Relaxed structures: Hf2GeSiO8

In Hf2GeSiO8, every Hf atom was replaced by Zr or Sn. Each began in the structure of Hf2GeSiO8, and the atoms and the lattice relaxed within its symmetry.

Zr2GeSiO8 (I-4), relaxed in PBE (VASP):
{"group": "I-4", "cell": {"a": 4.844, "c": 10.661}, "sites": [["Ge", "2a", 0, 0, 0], ["O", "8g", 0.1658, 0.2497, 0.6722], ["O", "8g", 0.1679, 0.7239, 0.0807], ["Si", "2d", 0, 0.5, 0.75], ["Zr", "2b", 0, 0, 0.5], ["Zr", "2c", 0, 0.5, 0.25]]}
